Relaxed structures from a DFT study of interstitial As in NbO2 (I41/a)

They can include metastable forms and reference structures, such as a clean host or a free molecule. Learned potentials proposed many of the starting structures, and made any amorphous part.

A periodic cell (AsNb32O64, charge -3), relaxed in r2SCAN:
97
Lattice="-6.8629 -6.8629 -2.9952 -6.8629 6.8629 -2.9952 0 0 -11.981" pbc="T T T"
Nb -12.012 -1.485 -16.619
O -11.96 0.5 -16.504
O -10.623 -1.654 -15.102
O -10.106 1.698 -15.053
O -7.013 -5.098 -14.933
O -7.033 1.691 -14.938
Nb -8.697 -1.844 -14.771
Nb -8.567 1.764 -13.661
Nb -5.121 -1.714 -13.629
O -8.675 -0.261 -13.511
O -5.16 0.307 -13.487
O -5.171 3.223 -13.488
O -8.557 3.751 -13.48
O -11.872 0.209 -13.435
O -8.459 -3.312 -13.283
O -5.175 -3.724 -13.205
Nb -8.463 -1.704 -12.078
Nb -1.824 -1.697 -12.121
O -7.275 1.444 -12.119
O -3.217 1.467 -12.073
O -9.981 1.661 -12.131
O -6.439 5.443 -12.051
O -7.193 -5.268 -11.959
O -6.507 -1.644 -11.951
Nb -5.26 1.861 -12.014
O -3.761 -1.687 -11.929
Nb -11.918 1.706 -11.856
Nb -8.452 5.02 -11.86
O -10.456 -1.769 -11.816
Nb -5.268 -5.192 -11.72
O -4.239 3.079 -10.651
Nb -1.755 1.577 -10.631
O -9.473 3.704 -10.621
O -5.144 -3.674 -10.452
O -8.692 -0.318 -10.454
O -11.942 0.178 -10.463
O -5.116 0.397 -10.518
As -6.866 3.386 -10.473
O -8.564 -3.166 -10.42
O -1.669 -0.374 -10.416
Nb -8.738 1.712 -10.408
Nb -5 4.986 -10.39
Nb -5.155 -1.572 -10.33
O -7.054 -5.245 -9.081
O -6.688 -1.663 -9.067
Nb -5.109 1.943 -9.098
Nb -8.671 4.895 -9.087
O -10.664 -1.744 -8.991
O -3.658 -1.52 -9.024
O -7.105 1.348 -8.94
O -3.107 1.616 -8.944
O -6.597 5.414 -8.934
Nb -8.692 -1.708 -8.835
O -10.169 1.713 -8.841
Nb -8.563 1.792 -7.678
Nb -5.154 -1.505 -7.583
Nb -5.167 5.018 -7.647
O -5.296 -3.596 -7.502
O -8.565 -3.303 -7.524
O -5.165 0.411 -7.487
Nb -11.993 -1.466 -7.365
O -1.785 -0.381 -7.413
O -8.701 -0.195 -7.41
O -12.016 0.456 -7.399
Nb -1.772 1.721 -7.373
O -5.243 3.054 -7.384
O -8.441 3.758 -7.388
Nb -5.257 -5.133 -6.222
Nb -8.44 -1.767 -6.172
O -7.22 -5.229 -6.006
O -7.219 1.671 -6.033
O -3.286 1.704 -6.041
O -9.954 1.834 -5.987
O -6.462 5.209 -6.007
O -10.473 -1.664 -5.946
O -3.823 -1.714 -5.942
O -6.515 -1.649 -5.911
Nb -8.433 5.124 -5.775
Nb -5.279 1.725 -5.734
O -5.257 -3.782 -4.654
Nb -1.716 1.496 -4.628
O -8.617 -3.114 -4.545
O -1.745 -0.421 -4.549
O -8.551 -0.395 -4.44
O -5.152 0.194 -4.41
Nb -8.566 1.51 -4.396
O -5.175 3.303 -4.44
O -8.478 3.595 -4.429
Nb -8.539 -5.039 -4.309
Nb -5.128 -1.826 -4.262
Nb -4.996 1.754 -3.095
O -6.73 -1.776 -2.99
O -3.51 -1.733 -3.026
O -3.048 1.701 -2.968
Nb -5.023 -4.745 -2.931
O -6.663 5.2 -2.944
O -1.612 -0.179 -1.525

A periodic cell (AsNb32O64, charge -1), relaxed in r2SCAN:
97
Lattice="-6.8629 -6.8629 -2.9952 -6.8629 6.8629 -2.9952 0 0 -11.981" pbc="T T T"
Nb -11.973 -1.609 -16.671
O -11.896 0.361 -16.263
O -9.88 1.953 -15.204
O -7.061 -5.29 -14.971
O -10.591 -1.786 -15.004
O -6.724 5.211 -14.908
Nb -8.639 -1.761 -14.821
O -7.317 1.729 -14.704
O -5.206 -3.855 -13.637
Nb -5.122 -1.906 -13.608
O -5.208 0.128 -13.589
O -8.502 -0.2 -13.51
O -10.977 0.725 -13.498
Nb -9.03 1.746 -13.474
O -5.168 3.168 -13.541
O -8.685 3.736 -13.494
O -8.711 -3.282 -13.43
As -13.018 0.084 -13.442
Nb -5.393 1.642 -12.313
Nb -8.391 -1.724 -12.161
Nb -1.809 -1.727 -12.187
O -7.276 -4.91 -12.013
O -3.772 -1.675 -11.998
O -7.293 1.661 -12.029
O -3.328 1.666 -11.952
O -6.478 4.96 -12.042
Nb -5.255 -5.018 -11.869
O -6.438 -1.766 -11.923
O -10.345 -1.667 -11.877
Nb -8.395 5.059 -11.934
O -9.948 1.926 -11.746
O -5.287 2.913 -10.702
O -12.085 0.268 -10.577
Nb -1.742 1.569 -10.642
O -8.483 3.584 -10.584
O -4.962 -3.542 -10.503
O -1.745 -0.38 -10.45
O -8.52 -0.341 -10.544
O -5.174 0.424 -10.527
O -8.588 -3.036 -10.419
Nb -8.665 -4.912 -10.296
Nb -5.093 -1.489 -10.301
Nb -8.571 1.573 -10.281
Nb -4.954 4.793 -10.302
Nb -8.637 5.065 -9.154
O -6.669 -1.644 -9.055
Nb -5.143 -4.992 -9.027
O -10.614 -1.622 -9.011
O -10.182 1.716 -9.018
Nb -5.038 2.025 -8.954
O -3.587 -1.557 -8.886
O -3.121 1.619 -8.907
O -7.025 1.753 -8.929
O -6.687 4.804 -8.924
O -7.169 -4.947 -8.82
Nb -8.688 -1.622 -8.809
O -12.031 0.362 -7.736
Nb -8.652 1.837 -7.693
Nb -5.092 5.014 -7.685
Nb -5.165 -1.5 -7.608
O -5.239 -3.547 -7.454
O -8.671 -3.208 -7.522
O -1.221 -0.165 -7.471
O -8.67 3.769 -7.468
O -8.555 -0.145 -7.354
O -5.224 0.421 -7.437
Nb -11.984 -1.595 -7.302
O -5.07 3.064 -7.239
Nb -5.356 -5.118 -6.265
O -7.235 1.776 -6.157
Nb -8.421 -1.736 -6.136
O -7.277 -5.134 -5.97
O -3.737 -1.738 -6.027
Nb -11.855 1.372 -6.033
O -3.306 1.582 -5.972
O -6.469 5.162 -6.045
O -10.398 -1.707 -5.93
O -6.478 -1.741 -5.923
O -9.943 1.625 -5.95
Nb -8.389 5.152 -5.88
Nb -5.326 1.683 -5.687
O -1.669 -0.369 -4.59
Nb -1.844 1.588 -4.556
O -8.45 3.618 -4.573
O -5.132 -3.912 -4.496
O -8.554 -3.118 -4.527
O -8.516 -0.333 -4.462
O -5.127 0.066 -4.464
Nb -8.259 1.585 -4.47
O -5.154 3.271 -4.452
Nb -8.664 -5.038 -4.316
Nb -5.089 -1.936 -4.343
O -6.651 -1.852 -3.086
Nb -5.274 1.666 -3.091
O -3.586 -1.807 -2.998
O -3.21 1.719 -2.972
O -1.742 -0.18 -1.608

A periodic cell (AsNb32O64, charge -1, atomic moments summing to 1.9 μB), relaxed in r2SCAN:
97
Lattice="-6.8629 -6.8629 -2.9952 -6.8629 6.8629 -2.9952 0 0 -11.981" pbc="T T T"
O -12.053 0.147 -16.399
O -10.615 -1.668 -14.959
O -10.137 1.771 -15.013
O -7.036 1.809 -14.983
Nb -8.614 -1.682 -14.804
Nb -8.599 1.868 -13.696
Nb -5.103 5.003 -13.659
O -5.245 -3.603 -13.486
O -8.593 -3.295 -13.467
Nb -5.576 -1.606 -13.522
O -5.26 0.323 -13.502
O -11.938 0.364 -13.509
O -8.651 3.842 -13.455
O -8.629 -0.074 -13.426
O -5.104 3.046 -13.44
Nb -8.592 -1.679 -12.195
Nb -5.307 -5.167 -12.113
O -3.874 -1.721 -12.079
Nb -1.96 -1.71 -12.121
O -3.211 1.577 -12.108
O -7.205 1.824 -12.064
O -6.49 5.037 -12.059
O -7.265 -5.191 -11.966
O -10.651 -1.699 -12.013
O -9.915 1.772 -11.965
Nb -8.449 5.161 -11.868
O -6.595 -1.665 -11.816
Nb -11.843 1.69 -11.825
Nb -5.227 1.719 -11.845
Nb -1.744 1.605 -10.652
O -8.7 -3.073 -10.563
O -5.071 0.202 -10.592
O -4.788 3.148 -10.639
O -8.899 3.769 -10.604
O -5.065 -3.781 -10.541
O -1.668 -0.383 -10.504
O -8.693 -0.339 -10.514
Nb -8.626 -4.988 -10.376
O -11.792 0.19 -10.402
Nb -8.397 1.654 -10.401
Nb -5.298 5.226 -10.387
Nb -5.167 -1.863 -10.31
O -6.995 -4.975 -9.143
O -3.626 -1.598 -9.063
Nb -12.008 1.698 -9.12
O -6.714 -1.893 -9.014
O -10.679 -1.812 -8.985
Nb -5.162 1.584 -8.993
O -3.123 1.601 -9.048
O -9.931 1.72 -8.999
As -6.83 3.42 -9.044
Nb -8.424 5.266 -9.002
Nb -8.75 -1.682 -8.877
O -7.126 0.831 -8.939
O -6.562 6.06 -8.872
Nb -8.448 -5.22 -7.683
Nb -5.141 -1.637 -7.692
O -1.793 -0.232 -7.555
Nb -8.448 1.853 -7.62
Nb -5.263 5.001 -7.573
O -11.931 0.332 -7.506
O -5.05 -3.613 -7.392
O -8.581 -3.256 -7.424
O -8.714 -0.202 -7.438
O -5.091 0.302 -7.366
O -4.853 2.988 -7.368
O -8.925 3.877 -7.407
Nb -12.037 -1.595 -7.306
Nb -8.421 -1.712 -6.16
O -7.111 -5.194 -5.984
O -10.45 -1.764 -5.996
O -6.452 -1.716 -5.969
O -3.708 -1.622 -6.032
O -9.923 1.744 -6.043
O -7.178 1.741 -6.006
O -6.598 5.135 -5.97
O -3.179 1.614 -5.94
Nb -11.847 1.682 -5.803
Nb -5.209 1.704 -5.796
Nb -4.926 -1.871 -4.553
O -5.089 -3.799 -4.456
O -8.593 -3.077 -4.52
O -8.572 -0.332 -4.549
O -5.16 3.238 -4.523
O -8.584 3.624 -4.547
Nb -8.515 -4.998 -4.366
O -1.815 -0.303 -4.384
O -5.166 0.181 -4.433
Nb -8.578 1.59 -4.348
O -6.579 -1.744 -3.258
O -7.006 -5.188 -3.059
Nb -4.953 1.713 -3.117
O -3.042 1.734 -3.012
O -6.7 5.088 -2.971
O -3.877 -1.662 -2.904
Nb -1.734 -1.715 -2.839
O -1.72 -0.198 -1.524

A periodic cell (AsNb32O64, charge +1), relaxed in r2SCAN:
97
Lattice="-6.8629 -6.8629 -2.9952 -6.8629 6.8629 -2.9952 0 0 -11.981" pbc="T T T"
Nb -11.944 -1.641 -16.679
O -11.926 0.336 -16.271
O -9.909 1.899 -15.2
O -7.068 -5.25 -14.965
O -10.56 -1.808 -15.022
O -6.705 5.202 -14.892
Nb -8.62 -1.774 -14.835
O -7.364 1.729 -14.736
O -5.197 -3.869 -13.588
Nb -5.104 -1.921 -13.608
O -5.214 0.139 -13.579
O -5.153 3.125 -13.565
O -8.48 -0.199 -13.542
As -13.141 0.001 -13.452
O -11.007 0.656 -13.464
Nb -9.091 1.664 -13.465
O -8.689 3.667 -13.537
O -8.68 -3.194 -13.306
Nb -5.41 1.637 -12.303
Nb -8.397 5.067 -12.215
Nb -1.802 -1.694 -12.093
Nb -8.396 -1.606 -12.074
O -6.494 4.92 -12.066
O -7.29 -4.923 -11.985
O -3.769 -1.696 -11.983
O -7.314 1.714 -12.031
O -3.304 1.689 -11.974
O -6.442 -1.749 -11.933
Nb -5.232 -5.081 -11.839
O -10.362 -1.627 -11.85
O -10.019 1.961 -11.754
Nb -1.746 1.735 -10.679
O -5.209 2.919 -10.727
O -8.586 3.826 -10.652
O -12.141 0.245 -10.574
O -5.011 -3.586 -10.486
O -8.592 -3.037 -10.471
O -8.528 -0.227 -10.477
O -5.152 0.419 -10.527
Nb -8.64 -4.922 -10.446
O -1.714 -0.247 -10.442
Nb -5.09 -1.512 -10.319
Nb -8.587 1.774 -10.293
Nb -4.935 4.813 -10.302
O -6.652 -1.658 -9.079
Nb -5.235 -5.06 -9.016
O -10.618 -1.634 -9.011
O -10.2 1.741 -8.995
Nb -5.078 1.998 -8.977
O -6.678 4.726 -8.972
O -7.351 -4.967 -8.888
O -3.578 -1.563 -8.892
O -3.085 1.653 -8.909
O -6.991 1.84 -8.949
Nb -8.636 4.866 -8.93
Nb -8.678 -1.663 -8.818
O -12.079 0.352 -7.714
Nb -8.621 1.85 -7.721
Nb -5.091 4.988 -7.67
Nb -5.151 -1.526 -7.614
O -5.339 -3.582 -7.497
O -8.669 -3.247 -7.524
O -1.272 -0.292 -7.505
O -8.535 -0.145 -7.478
O -5.168 0.412 -7.461
Nb -11.963 -1.611 -7.307
O -8.674 3.791 -7.27
O -5.001 3.036 -7.248
Nb -5.261 -5.129 -6.262
Nb -8.398 -1.706 -6.173
O -7.189 1.756 -6.193
O -3.741 -1.806 -6.07
O -7.261 -5.164 -5.995
Nb -11.848 1.371 -6.025
O -9.931 1.604 -5.964
O -3.106 1.618 -5.977
O -6.475 5.148 -6.046
O -10.366 -1.686 -5.933
O -6.458 -1.719 -5.923
Nb -8.379 5.188 -5.791
Nb -5.28 1.663 -5.712
O -8.537 -3.088 -4.563
O -1.674 -0.391 -4.564
O -5.137 -3.915 -4.478
O -5.075 0.066 -4.477
Nb -8.273 1.594 -4.527
O -5.131 3.246 -4.453
O -8.437 3.66 -4.509
O -8.484 -0.319 -4.438
Nb -8.636 -4.983 -4.32
Nb -5.072 -1.943 -4.346
Nb -1.865 1.575 -4.324
O -6.631 -1.856 -3.075
Nb -5.387 1.648 -3.122
O -3.578 -1.767 -2.987
O -3.236 1.678 -2.955
O -1.739 -0.161 -1.529

A periodic cell (AsNb32O64, charge -2, atomic moments summing to 0.9 μB), relaxed in r2SCAN:
97
Lattice="-6.8629 -6.8629 -2.9952 -6.8629 6.8629 -2.9952 0 0 -11.981" pbc="T T T"
Nb -12.008 -1.481 -16.618
O -11.964 0.504 -16.495
O -10.615 -1.652 -15.098
O -10.114 1.706 -15.044
O -7.039 1.712 -14.961
O -7.018 -5.096 -14.94
Nb -8.681 -1.844 -14.772
Nb -8.567 1.761 -13.674
Nb -5.12 -1.72 -13.633
O -8.688 -0.265 -13.498
O -5.174 0.312 -13.487
O -5.178 3.223 -13.473
O -8.556 3.742 -13.464
O -11.886 0.213 -13.429
O -8.463 -3.305 -13.281
O -5.187 -3.721 -13.202
Nb -8.452 -1.7 -12.069
Nb -1.82 -1.706 -12.121
O -7.285 1.429 -12.116
O -3.226 1.459 -12.077
O -9.984 1.664 -12.13
O -7.203 -5.265 -11.962
O -6.512 -1.628 -11.95
Nb -5.273 1.854 -12.018
O -6.435 5.443 -12.047
O -3.757 -1.693 -11.936
Nb -8.448 5.025 -11.863
O -10.476 -1.73 -11.843
Nb -11.916 1.71 -11.848
Nb -5.284 -5.195 -11.717
O -4.244 3.085 -10.654
Nb -1.759 1.578 -10.633
O -9.466 3.693 -10.62
O -5.153 -3.675 -10.456
O -11.934 0.178 -10.455
O -5.122 0.392 -10.515
O -8.576 -3.152 -10.438
O -1.665 -0.372 -10.423
O -8.698 -0.314 -10.447
Nb -8.735 1.713 -10.427
As -6.867 3.374 -10.444
Nb -5.003 4.985 -10.41
Nb -5.148 -1.581 -10.332
O -7.057 -5.239 -9.094
O -6.683 -1.669 -9.065
Nb -5.111 1.934 -9.096
Nb -8.662 4.917 -9.103
O -10.658 -1.753 -8.987
O -3.652 -1.515 -9.027
O -3.114 1.618 -8.951
O -7.118 1.335 -8.924
O -10.146 1.679 -8.853
O -6.582 5.418 -8.906
Nb -8.688 -1.704 -8.822
Nb -8.563 1.791 -7.667
Nb -5.146 -1.509 -7.587
Nb -5.16 5.011 -7.631
O -5.296 -3.595 -7.495
O -8.559 -3.301 -7.507
O -5.163 0.409 -7.485
Nb -11.992 -1.469 -7.358
O -1.778 -0.369 -7.431
O -8.697 -0.198 -7.391
O -12.022 0.45 -7.403
Nb -1.775 1.741 -7.375
O -5.243 3.049 -7.386
O -8.456 3.754 -7.403
Nb -5.263 -5.14 -6.217
Nb -8.429 -1.77 -6.159
O -7.216 -5.22 -6.005
O -10.479 -1.675 -5.951
O -3.805 -1.704 -5.951
O -7.224 1.675 -6.024
O -3.284 1.709 -6.034
O -9.961 1.83 -5.988
O -6.456 5.201 -6.007
O -6.506 -1.65 -5.913
Nb -8.429 5.125 -5.782
Nb -5.286 1.722 -5.73
O -5.21 -3.782 -4.656
Nb -1.712 1.5 -4.644
O -8.622 -3.117 -4.54
O -8.56 -0.397 -4.457
O -1.736 -0.414 -4.543
O -8.484 3.595 -4.455
O -5.151 0.199 -4.404
Nb -8.58 1.508 -4.381
O -5.171 3.293 -4.445
Nb -8.545 -5.041 -4.315
Nb -5.12 -1.825 -4.269
Nb -4.987 1.754 -3.084
O -6.727 -1.769 -3.01
O -3.513 -1.723 -3.022
O -3.046 1.699 -2.979
Nb -5.028 -4.743 -2.927
O -6.654 5.172 -2.942
O -1.603 -0.187 -1.521

A periodic cell (AsNb32O64, atomic moments summing to 0.9 μB), relaxed in r2SCAN:
97
Lattice="-6.8629 -6.8629 -2.9952 -6.8629 6.8629 -2.9952 0 0 -11.981" pbc="T T T"
Nb -11.972 -1.614 -16.669
O -11.903 0.356 -16.253
O -9.884 1.929 -15.196
O -7.057 -5.29 -14.961
O -10.588 -1.787 -15.013
O -6.721 5.203 -14.907
Nb -8.638 -1.758 -14.831
O -7.328 1.734 -14.709
O -5.203 -3.857 -13.619
Nb -5.117 -1.905 -13.611
O -5.202 0.137 -13.589
O -8.511 -0.191 -13.525
O -11.004 0.718 -13.477
Nb -9.054 1.743 -13.458
O -5.162 3.153 -13.548
O -8.691 3.73 -13.496
O -8.699 -3.276 -13.433
As -13.049 0.081 -13.443
Nb -5.399 1.643 -12.311
Nb -8.392 -1.709 -12.171
Nb -1.807 -1.729 -12.182
O -7.289 -4.914 -12.019
O -3.773 -1.687 -11.994
O -7.299 1.661 -12.032
O -3.321 1.669 -11.957
O -6.482 4.959 -12.044
Nb -5.239 -5.022 -11.858
O -6.439 -1.762 -11.93
O -10.346 -1.663 -11.875
Nb -8.4 5.052 -11.944
O -9.982 1.928 -11.737
Nb -1.745 1.569 -10.653
O -5.276 2.923 -10.713
O -12.102 0.267 -10.57
O -8.487 3.585 -10.596
O -4.986 -3.554 -10.483
O -1.748 -0.38 -10.45
O -8.522 -0.33 -10.548
O -5.167 0.431 -10.526
Nb -8.653 -4.895 -10.399
O -8.578 -3.023 -10.431
Nb -5.095 -1.486 -10.31
Nb -8.577 1.583 -10.286
Nb -4.951 4.806 -10.307
O -6.668 -1.636 -9.066
Nb -8.639 5.055 -9.136
Nb -5.194 -5.007 -9.001
O -10.613 -1.607 -9.014
O -10.177 1.712 -9.001
Nb -5.058 2.033 -8.965
O -3.596 -1.573 -8.885
O -3.119 1.627 -8.927
O -7.019 1.755 -8.936
O -6.687 4.802 -8.933
O -7.264 -4.943 -8.819
Nb -8.686 -1.618 -8.813
O -12.049 0.361 -7.72
Nb -8.633 1.833 -7.687
Nb -5.09 5.012 -7.684
Nb -5.171 -1.496 -7.609
O -5.286 -3.549 -7.457
O -8.692 -3.211 -7.546
O -1.241 -0.177 -7.481
O -8.664 3.768 -7.457
O -8.546 -0.147 -7.354
O -5.191 0.429 -7.439
Nb -11.981 -1.596 -7.302
O -5.033 3.06 -7.245
Nb -5.305 -5.112 -6.251
O -7.203 1.778 -6.162
Nb -8.421 -1.741 -6.137
O -7.27 -5.153 -5.981
O -3.743 -1.758 -6.042
Nb -11.844 1.371 -6.019
O -9.933 1.624 -5.952
O -3.201 1.612 -5.956
O -6.47 5.155 -6.049
O -10.394 -1.708 -5.925
O -6.477 -1.732 -5.919
Nb -8.388 5.15 -5.87
Nb -5.288 1.68 -5.694
O -1.684 -0.356 -4.601
O -8.457 3.614 -4.568
O -5.133 -3.913 -4.485
O -8.543 -3.123 -4.534
O -8.508 -0.33 -4.47
O -5.093 0.069 -4.47
Nb -8.246 1.585 -4.481
O -5.133 3.266 -4.451
Nb -1.851 1.587 -4.426
Nb -8.646 -5.038 -4.298
Nb -5.087 -1.937 -4.345
O -6.644 -1.84 -3.086
Nb -5.321 1.663 -3.106
O -3.583 -1.8 -3.003
O -3.202 1.708 -2.959
O -1.741 -0.178 -1.598

A periodic cell (AsNb32O64, charge -1, atomic moments summing to 1.9 μB), relaxed in r2SCAN:
97
Lattice="-6.8629 -6.8629 -2.9952 -6.8629 6.8629 -2.9952 0 0 -11.981" pbc="T T T"
Nb -11.997 -1.669 -16.636
O -11.949 0.467 -16.514
O -10.612 -1.634 -15.075
O -7.046 1.742 -14.961
O -10.111 1.75 -15.027
O -7.03 -5.067 -14.945
Nb -8.659 -1.809 -14.767
Nb -8.573 1.78 -13.675
Nb -5.127 -1.702 -13.633
O -8.724 -0.251 -13.473
O -5.19 0.304 -13.503
O -5.175 3.187 -13.479
O -8.554 3.764 -13.464
O -11.913 0.268 -13.429
O -8.496 -3.276 -13.289
O -5.205 -3.71 -13.196
Nb -1.833 -1.706 -12.131
O -7.3 1.392 -12.118
O -3.244 1.503 -12.094
O -9.996 1.697 -12.112
O -6.413 5.492 -12.062
O -7.238 -5.231 -11.962
Nb -8.452 -1.681 -12.045
O -6.53 -1.625 -11.956
Nb -5.312 -5.304 -11.859
O -10.547 -1.667 -11.921
O -3.763 -1.695 -11.947
Nb -5.289 1.787 -11.925
Nb -8.441 5.058 -11.863
Nb -11.934 1.727 -11.817
Nb -1.777 1.589 -10.647
O -4.262 3.12 -10.606
O -9.467 3.705 -10.556
O -5.146 -3.745 -10.497
O -8.62 -3.125 -10.466
O -5.144 0.322 -10.501
Nb -8.718 1.733 -10.49
As -6.897 3.387 -10.48
Nb -5.052 4.994 -10.474
O -1.652 -0.357 -10.448
O -8.693 -0.324 -10.414
O -11.89 0.187 -10.446
Nb -5.153 -1.734 -10.332
O -7.063 -5.202 -9.107
O -3.632 -1.547 -9.055
Nb -5.114 1.871 -9.11
Nb -8.648 4.955 -9.093
O -10.657 -1.784 -8.976
O -6.679 -1.707 -9.032
O -3.124 1.596 -8.958
O -7.156 1.343 -8.876
O -10.087 1.626 -8.895
O -6.539 5.46 -8.872
Nb -8.683 -1.71 -8.817
Nb -5.107 -1.534 -7.605
Nb -8.57 1.797 -7.636
Nb -5.146 5.007 -7.607
O -5.292 -3.594 -7.465
O -5.163 0.389 -7.484
O -8.549 -3.297 -7.448
Nb -11.991 -1.473 -7.352
O -1.75 -0.339 -7.43
O -8.695 -0.207 -7.389
O -12.018 0.446 -7.381
Nb -1.79 1.763 -7.382
O -5.237 3.051 -7.408
O -8.447 3.767 -7.42
Nb -5.279 -5.153 -6.189
Nb -8.396 -1.754 -6.142
O -7.208 -5.206 -5.996
O -10.47 -1.67 -5.973
O -7.237 1.674 -6.023
O -3.288 1.714 -6.029
O -9.959 1.83 -5.983
O -6.443 5.214 -6.016
O -6.48 -1.665 -5.921
O -3.77 -1.653 -5.941
Nb -8.421 5.146 -5.788
Nb -5.297 1.721 -5.747
O -5.101 -3.784 -4.65
Nb -1.715 1.534 -4.674
O -8.64 -3.094 -4.531
O -8.561 -0.379 -4.479
O -1.72 -0.383 -4.507
O -5.193 3.287 -4.451
O -8.469 3.606 -4.489
O -5.164 0.196 -4.422
Nb -8.582 1.53 -4.359
Nb -8.558 -5.026 -4.331
Nb -5.101 -1.816 -4.277
Nb -4.986 1.742 -3.105
O -6.724 -1.769 -3.033
O -3.514 -1.726 -3.015
O -3.054 1.705 -2.989
O -6.66 5.178 -2.954
Nb -5.034 -4.763 -2.917
O -1.612 -0.178 -1.515

A periodic cell (AsNb32O64, charge +1), relaxed in HSE06:
97
Lattice="-6.8629 -6.8629 -2.9952 -6.8629 6.8629 -2.9952 0 0 -11.981" pbc="T T T"
Nb -11.961 -1.614 -16.695
O -11.944 0.367 -16.291
O -9.865 1.905 -15.181
O -7.081 -5.24 -14.973
O -10.559 -1.781 -14.966
O -6.718 5.199 -14.907
Nb -8.665 -1.723 -14.815
O -7.355 1.721 -14.748
Nb -5.127 -1.927 -13.63
O -5.192 -3.851 -13.549
O -8.527 -0.168 -13.499
As -13.116 -0.006 -13.456
O -5.2 0.189 -13.535
O -10.998 0.757 -13.473
Nb -9.093 1.691 -13.476
O -5.152 3.076 -13.532
O -8.68 3.694 -13.511
O -8.617 -3.2 -13.373
Nb -5.399 1.633 -12.286
Nb -8.387 5.074 -12.219
Nb -1.823 -1.695 -12.128
Nb -8.403 -1.61 -12.101
O -6.533 4.921 -12.099
O -7.301 -4.938 -11.958
O -3.757 -1.694 -11.997
O -7.258 1.722 -12.015
O -3.245 1.678 -12
O -10.369 -1.703 -11.875
O -6.485 -1.725 -11.944
Nb -5.246 -5.077 -11.816
O -9.978 1.954 -11.776
Nb -1.733 1.72 -10.693
O -5.137 2.862 -10.698
O -8.573 3.839 -10.668
O -12.13 0.269 -10.558
Nb -8.621 -4.88 -10.461
O -5.061 -3.58 -10.496
O -8.583 -3.038 -10.466
O -8.535 -0.23 -10.468
O -5.137 0.392 -10.533
O -1.707 -0.262 -10.431
Nb -5.111 -1.519 -10.3
Nb -8.572 1.769 -10.283
Nb -4.974 4.735 -10.23
Nb -5.217 -5.055 -9.02
O -10.61 -1.661 -8.99
O -6.641 -1.662 -9.025
O -10.197 1.732 -9.021
O -6.975 1.834 -8.955
O -7.361 -4.984 -8.923
O -3.593 -1.597 -8.919
O -3.074 1.711 -8.891
Nb -5.088 1.971 -8.948
O -6.697 4.728 -8.93
Nb -8.653 4.809 -8.95
Nb -8.706 -1.659 -8.805
O -12.071 0.367 -7.694
Nb -8.617 1.861 -7.748
Nb -5.099 4.959 -7.665
Nb -5.133 -1.528 -7.628
O -5.303 -3.614 -7.477
O -8.632 -3.222 -7.509
O -1.245 -0.319 -7.518
O -8.538 -0.155 -7.504
O -5.14 0.384 -7.443
Nb -11.973 -1.602 -7.271
O -8.683 3.802 -7.285
O -5.036 3.027 -7.242
Nb -5.237 -5.136 -6.263
Nb -8.419 -1.705 -6.191
O -7.209 1.746 -6.183
O -7.275 -5.166 -6.058
O -3.724 -1.823 -6.046
O -6.494 -1.726 -5.953
Nb -11.827 1.367 -6.025
O -9.962 1.606 -6.004
O -3.056 1.643 -5.986
O -6.511 5.149 -6.021
O -10.37 -1.684 -5.922
Nb -8.382 5.182 -5.796
Nb -5.313 1.669 -5.698
O -5.162 -3.9 -4.498
O -8.542 -3.1 -4.518
O -1.699 -0.403 -4.546
O -5.103 0.063 -4.492
Nb -8.24 1.594 -4.514
O -8.463 3.671 -4.532
O -8.483 -0.276 -4.443
Nb -1.85 1.537 -4.367
O -5.161 3.248 -4.438
Nb -8.605 -4.977 -4.313
Nb -5.113 -1.938 -4.331
Nb -5.392 1.648 -3.171
O -6.645 -1.802 -3.04
O -3.624 -1.769 -2.973
O -3.168 1.681 -3.035
O -1.724 -0.176 -1.554
